Relaxed structures: Mn2CoNi9

In Mn2CoNi9, one Mn atom in 8 was replaced by V, Fe or Mo. All runs used one cell of 48 atoms, in which the atoms and the lattice relaxed.

Mn2CoNi9 (P4/mmm), spin-polarized, relaxed in r2SCAN:
{"group": "P4/mmm", "cell": {"a": 3.519, "c": 10.645}, "sites": [["Co", "1a", 0, 0, 0], ["Mn", "2g", 0, 0, 0.333], ["Ni", "1c", 0.5, 0.5, 0], ["Ni", "2e", 0, 0.5, 0.5], ["Ni", "2h", 0.5, 0.5, 0.3306], ["Ni", "4i", 0, 0.5, 0.1617]]}

V substituting for Mn in Mn2CoNi9 (P4/mmm), 1 in 8, spin-polarized, relaxed in r2SCAN (doubtful):
{"group": "I4mm", "cell": {"a": 7.043, "c": 21.252}, "sites": [["Co", "2a", 0, 0, 0.5001], ["Co", "2a", 0, 0, 0.9995], ["Co", "4b", 0, 0.5, 0.4998], ["Mn", "2a", 0, 0, 0.3337], ["Mn", "2a", 0, 0, 0.6667], ["Mn", "2a", 0, 0, 0.8336], ["Mn", "4b", 0, 0.5, 0.1663], ["Mn", "4b", 0, 0.5, 0.3339], ["Ni", "8c", 0.2473, 0.2473, 0.1653], ["Ni", "8c", 0.2496, 0.2496, 0.3343], ["Ni", "8c", 0.2498, 0.2498, 0.0002], ["Ni", "8d", 0, 0.2478, 0.2491], ["Ni", "8d", 0, 0.2486, 0.0816], ["Ni", "8d", 0, 0.2491, 0.4195], ["Ni", "8d", 0, 0.2494, 0.581], ["Ni", "8d", 0, 0.2505, 0.7498], ["Ni", "8d", 0, 0.2506, 0.9191], ["V", "2a", 0, 0, 0.1669]]}

V substituting for Mn in Mn2CoNi9 (P4/mmm), 1 in 8, spin-polarized, relaxed in PBEsol:
{"group": "I4mm", "cell": {"a": 6.985, "c": 21.027}, "sites": [["Co", "2a", 0, 0, 0.5001], ["Co", "2a", 0, 0, 0.9997], ["Co", "4b", 0, 0.5, 0.4997], ["Mn", "2a", 0, 0, 0.3334], ["Mn", "2a", 0, 0, 0.6666], ["Mn", "2a", 0, 0, 0.8333], ["Mn", "4b", 0, 0.5, 0.1664], ["Mn", "4b", 0, 0.5, 0.3337], ["Ni", "8c", 0.2479, 0.2479, 0.1656], ["Ni", "8c", 0.2497, 0.2497, 0.3341], ["Ni", "8c", 0.2499, 0.2499, 0.0002], ["Ni", "8d", 0, 0.2484, 0.2493], ["Ni", "8d", 0, 0.2486, 0.0819], ["Ni", "8d", 0, 0.2497, 0.4189], ["Ni", "8d", 0, 0.2498, 0.9188], ["Ni", "8d", 0, 0.2504, 0.5814], ["Ni", "8d", 0, 0.2505, 0.7498], ["V", "2a", 0, 0, 0.1672]]}

Fe substituting for Mn in Mn2CoNi9 (P4/mmm), 1 in 8, spin-polarized, relaxed in r2SCAN:
{"group": "I4mm", "cell": {"a": 7.042, "c": 21.23}, "sites": [["Co", "2a", 0, 0, 0.5002], ["Co", "2a", 0, 0, 0.9996], ["Co", "4b", 0, 0.5, 0.0002], ["Fe", "2a", 0, 0, 0.1666], ["Mn", "2a", 0, 0, 0.3337], ["Mn", "2a", 0, 0, 0.6666], ["Mn", "2a", 0, 0, 0.8335], ["Mn", "4b", 0, 0.5, 0.1663], ["Mn", "4b", 0, 0.5, 0.3334], ["Ni", "8c", 0.2479, 0.2479, 0.1652], ["Ni", "8c", 0.2496, 0.2496, 0.3345], ["Ni", "8c", 0.2497, 0.2497, 0.0002], ["Ni", "8d", 0, 0.248, 0.2492], ["Ni", "8d", 0, 0.2487, 0.0814], ["Ni", "8d", 0, 0.2494, 0.4195], ["Ni", "8d", 0, 0.2496, 0.5809], ["Ni", "8d", 0, 0.2505, 0.7498], ["Ni", "8d", 0, 0.2508, 0.9192]]}

Fe substituting for Mn in Mn2CoNi9 (P4/mmm), 1 in 8, spin-polarized, relaxed in PBEsol:
{"group": "I4mm", "cell": {"a": 6.986, "c": 21.022}, "sites": [["Co", "2a", 0, 0, 0.5001], ["Co", "2a", 0, 0, 0.9997], ["Co", "4b", 0, 0.5, 0.0002], ["Fe", "2a", 0, 0, 0.1666], ["Mn", "2a", 0, 0, 0.3336], ["Mn", "2a", 0, 0, 0.6666], ["Mn", "2a", 0, 0, 0.8333], ["Mn", "4b", 0, 0.5, 0.1665], ["Mn", "4b", 0, 0.5, 0.3333], ["Ni", "8c", 0.2483, 0.2483, 0.1656], ["Ni", "8c", 0.2498, 0.2498, 0.3342], ["Ni", "8c", 0.2499, 0.2499, 0.0002], ["Ni", "8d", 0, 0.2484, 0.2494], ["Ni", "8d", 0, 0.2486, 0.0817], ["Ni", "8d", 0, 0.2501, 0.9188], ["Ni", "8d", 0, 0.2501, 0.419], ["Ni", "8d", 0, 0.2502, 0.5814], ["Ni", "8d", 0, 0.2505, 0.7498]]}

Mo substituting for Mn in Mn2CoNi9 (P4/mmm), 1 in 8, spin-polarized, relaxed in r2SCAN:
{"group": "I4mm", "cell": {"a": 7.058, "c": 21.303}, "sites": [["Co", "2a", 0, 0, 0.4998], ["Co", "2a", 0, 0, 0.9995], ["Co", "4b", 0, 0.5, 0.4992], ["Mn", "2a", 0, 0, 0.3338], ["Mn", "2a", 0, 0, 0.6668], ["Mn", "2a", 0, 0, 0.834], ["Mn", "4b", 0, 0.5, 0.1663], ["Mn", "4b", 0, 0.5, 0.3344], ["Mo", "2a", 0, 0, 0.1664], ["Ni", "8c", 0.2498, 0.2498, 0.4999], ["Ni", "8c", 0.2498, 0.2498, 0.6652], ["Ni", "8c", 0.2499, 0.2499, 0.3347], ["Ni", "8d", 0, 0.2487, 0.5805], ["Ni", "8d", 0, 0.2489, 0.4196], ["Ni", "8d", 0, 0.2499, 0.7503], ["Ni", "8d", 0, 0.2504, 0.25], ["Ni", "8d", 0, 0.2506, 0.9192], ["Ni", "8d", 0, 0.2511, 0.0806]]}

Mo substituting for Mn in Mn2CoNi9 (P4/mmm), 1 in 8, spin-polarized, relaxed in PBEsol:
{"group": "I4mm", "cell": {"a": 6.999, "c": 21.065}, "sites": [["Co", "2a", 0, 0, 0.4999], ["Co", "2a", 0, 0, 0.9995], ["Co", "4b", 0, 0.5, 0.4991], ["Mn", "2a", 0, 0, 0.3336], ["Mn", "2a", 0, 0, 0.6666], ["Mn", "2a", 0, 0, 0.8336], ["Mn", "4b", 0, 0.5, 0.1664], ["Mn", "4b", 0, 0.5, 0.3344], ["Mo", "2a", 0, 0, 0.1667], ["Ni", "8c", 0.2497, 0.2497, 0.6656], ["Ni", "8c", 0.2498, 0.2498, 0.4998], ["Ni", "8c", 0.2499, 0.2499, 0.3344], ["Ni", "8d", 0, 0.2495, 0.4189], ["Ni", "8d", 0, 0.2496, 0.9189], ["Ni", "8d", 0, 0.2498, 0.581], ["Ni", "8d", 0, 0.25, 0.7502], ["Ni", "8d", 0, 0.2505, 0.2501], ["Ni", "8d", 0, 0.2507, 0.0812]]}
